Relaxed structures: Cd2HgSTe2

In Cd2HgSTe2, one Te atom in 8 (next to 1 Cd and 3 Hg) was replaced by As, Br or Bi. All runs used one cell of 24 atoms, in which the atoms and the lattice relaxed.

Cd2HgSTe2 (P3m1), relaxed in r2SCAN (VASP):
{"group": "P3m1", "cell": {"a": 4.486, "c": 10.998}, "sites": [["Cd", "1a", 0, 0, 0.0002], ["Cd", "1b", "1/3", "2/3", 0.6454], ["Hg", "1c", "2/3", "1/3", 0.3544], ["S", "1c", "2/3", "1/3", 0.5887], ["Te", "1a", 0, 0, 0.2571], ["Te", "1b", "1/3", "2/3", 0.9042]]}

As substituting for Te (next to 1 Cd and 3 Hg) in Cd2HgSTe2 (P3m1), 1 in 8, spin-polarized, relaxed in r2SCAN (VASP):
{"group": "P3m1", "cell": {"a": 8.865, "c": 10.994}, "sites": [["As", "1a", 0, 0, 0.2461], ["Cd", "1a", 0, 0, 0.0076], ["Cd", "1c", "2/3", "1/3", 0.6404], ["Cd", "3d", 0.1684, 0.3368, 0.6465], ["Cd", "3d", 0.5009, 0.0017, 0.006], ["Hg", "1b", "1/3", "2/3", 0.3403], ["Hg", "3d", 0.2946, 0.1473, 0.3542], ["S", "1b", "1/3", "2/3", 0.5816], ["S", "3d", 0.3319, 0.166, 0.5871], ["Te", "1c", "2/3", "1/3", 0.9007], ["Te", "3d", 0.1668, 0.3336, 0.9056], ["Te", "3d", 0.5057, 0.0113, 0.2617]]}

As substituting for Te (next to 1 Cd and 3 Hg) in Cd2HgSTe2 (P3m1), 1 in 8, spin-polarized, relaxed in PBEsol (VASP):
{"group": "P3m1", "cell": {"a": 8.781, "c": 10.905}, "sites": [["As", "1a", 0, 0, 0.2477], ["Cd", "1a", 0, 0, 0.01], ["Cd", "1c", "2/3", "1/3", 0.6414], ["Cd", "3d", 0.1679, 0.3359, 0.6465], ["Cd", "3d", 0.5005, 0.0009, 0.0053], ["Hg", "1b", "1/3", "2/3", 0.3432], ["Hg", "3d", 0.2984, 0.1492, 0.3539], ["S", "1b", "1/3", "2/3", 0.5821], ["S", "3d", 0.3322, 0.1661, 0.587], ["Te", "1c", "2/3", "1/3", 0.9009], ["Te", "3d", 0.1663, 0.3325, 0.9051], ["Te", "3d", 0.5053, 0.0107, 0.2604]]}

Br substituting for Te (next to 1 Cd and 3 Hg) in Cd2HgSTe2 (P3m1), 1 in 8, relaxed in r2SCAN (VASP):
{"group": "P3m1", "cell": {"a": 8.974, "c": 11.117}, "sites": [["Br", "1a", 0, 0, 0.2497], ["Cd", "1a", 0, 0, 0.0039], ["Cd", "1c", "2/3", "1/3", 0.6461], ["Cd", "3d", 0.0009, 0.5005, 0.9957], ["Cd", "3d", 0.165, 0.3299, 0.645], ["Hg", "1b", "1/3", "2/3", 0.372], ["Hg", "3d", 0.3653, 0.1826, 0.3587], ["S", "1b", "1/3", "2/3", 0.5979], ["S", "3d", 0.3319, 0.166, 0.5864], ["Te", "1c", "2/3", "1/3", 0.9037], ["Te", "3d", 0.011, 0.5055, 0.2522], ["Te", "3d", 0.1652, 0.3304, 0.9043]]}

Br substituting for Te (next to 1 Cd and 3 Hg) in Cd2HgSTe2 (P3m1), 1 in 8, relaxed in PBEsol (VASP):
{"group": "P3m1", "cell": {"a": 8.886, "c": 11.002}, "sites": [["Br", "1a", 0, 0, 0.2528], ["Cd", "1a", 0, 0, 0.0055], ["Cd", "1c", "2/3", "1/3", 0.645], ["Cd", "3d", 0.0007, 0.5003, 0.9957], ["Cd", "3d", 0.1649, 0.3298, 0.6451], ["Hg", "1b", "1/3", "2/3", 0.3723], ["Hg", "3d", 0.3624, 0.1812, 0.3576], ["S", "1b", "1/3", "2/3", 0.599], ["S", "3d", 0.3318, 0.1659, 0.5861], ["Te", "1c", "2/3", "1/3", 0.9029], ["Te", "3d", 0.0114, 0.5057, 0.2518], ["Te", "3d", 0.165, 0.33, 0.9045]]}

Bi substituting for Te (next to 1 Cd and 3 Hg) in Cd2HgSTe2 (P3m1), 1 in 8, spin-polarized, relaxed in r2SCAN (VASP):
{"group": "P3m1", "cell": {"a": 8.915, "c": 11.124}, "sites": [["Bi", "1a", 0, 0, 0.2298], ["Cd", "1a", 0, 0, 0.9666], ["Cd", "1c", "2/3", "1/3", 0.6478], ["Cd", "3d", 0.1716, 0.3432, 0.6457], ["Cd", "3d", 0.5023, 0.0047, 0.01], ["Hg", "1b", "1/3", "2/3", 0.3308], ["Hg", "3d", 0.3039, 0.152, 0.3659], ["S", "1b", "1/3", "2/3", 0.5744], ["S", "3d", 0.3332, 0.1666, 0.5948], ["Te", "1c", "2/3", "1/3", 0.905], ["Te", "3d", 0.1728, 0.3455, 0.9022], ["Te", "3d", 0.5064, 0.0128, 0.2632]]}

Bi substituting for Te (next to 1 Cd and 3 Hg) in Cd2HgSTe2 (P3m1), 1 in 8, spin-polarized, relaxed in PBEsol (VASP):
{"group": "P3m1", "cell": {"a": 8.825, "c": 11.057}, "sites": [["Bi", "1a", 0, 0, 0.2331], ["Cd", "1a", 0, 0, 0.9732], ["Cd", "1c", "2/3", "1/3", 0.6486], ["Cd", "3d", 0.1706, 0.3412, 0.6456], ["Cd", "3d", 0.5017, 0.0034, 0.0082], ["Hg", "1b", "1/3", "2/3", 0.3383], ["Hg", "3d", 0.3112, 0.1556, 0.3654], ["S", "1b", "1/3", "2/3", 0.5757], ["S", "3d", 0.3335, 0.1668, 0.5939], ["Te", "1c", "2/3", "1/3", 0.9048], ["Te", "3d", 0.172, 0.344, 0.9014], ["Te", "3d", 0.5055, 0.0109, 0.2609]]}
